Computed properties of MgSn3C4N8 (R-3m)

This crystal was built from MgCN2 (R-3m) by replacing 75% of the Mg by Zn in an ordered pattern, then replacing Zn by Sn.

Structure relaxed by r2SCAN in our DFT code. Relaxed separately: the hybrid HSE06 (our DFT code) and PBEsol (our DFT code).

Computing times, on virtual CPUs of a shared AMD EPYC server
Method | k-points | One run
r2SCAN (our DFT code) | 6×6×6 | 79 s on 1 CPU
r2SCAN (VASP) | 6×6×6 | not given
PBEsol (our DFT code) | 6×6×6 | 40 s on 1 CPU
LAK (VASP) | 6×6×6 | not given
DSH (our DFT code) | 4×4×4 | 1.8 min on 2 CPUs
HSE06 (our DFT code) | 6×6×6 | 60 s on 8 CPUs
One run is the wall time to compute the 16-atom cell from scratch, at fixed geometry with those k-points, plus any analysis of its bands, orbitals and charges, which differs between methods. One run of DSH (our DFT code) leaves out the run for its permittivity.

A machine-learned potential finds that this structure, once disturbed, distorts and gains at least 47 meV per atom. The formation energy's elemental references include diamond-cubic C.

The crystal is trigonal (R-3m). Its primitive cell in fractional coordinates:
a, b, c = 6.524, 6.524, 6.524 Å; α, β, γ = 69.52°, 69.52°, 69.52°
C 0.5 0 0
C 0.5 0.5 0.5
C 0 0 0.5
C 0 0.5 0
N 0.1208 0.5624 0.0624
N 0.0832 0.0832 0.5832
N 0.5624 0.5624 0.6208
N 0.5624 0.1208 0.0624
N 0.4376 0.8792 0.9376
N 0.4376 0.4376 0.3792
N 0.9168 0.9168 0.4168
N 0.8792 0.4376 0.9376
Sn 0 0 0
Sn 0 0.5 0.5
Sn 0.5 0 0.5
Mg 0.5 0.5 0

At 0 K, PBEsol finds it unstable, with imaginary vibration at the zone centre (down to 134i cm⁻¹).

Property | Method and value
Band gap (eV) | r2SCAN gives 0.87, HSE06 gives 1.37, PBEsol gives 0.69
Formation energy (eV/atom) | r2SCAN gives −0.005, HSE06 gives 0.105, PBEsol gives −0.004
Volume per atom (Å³) | r2SCAN gives 14.71, HSE06 gives 14.86, PBEsol gives 14.48
Bulk modulus (GPa) | r2SCAN gives 71, HSE06 gives 70, PBEsol gives 71
Harmonic-mean electron mass (m_e) | r2SCAN gives 0.556, HSE06 gives 0.550, PBEsol gives 0.565

In r2SCAN the gap is indirect; the valence edge is mainly N p and Sn s; the conduction edge is mainly Sn p.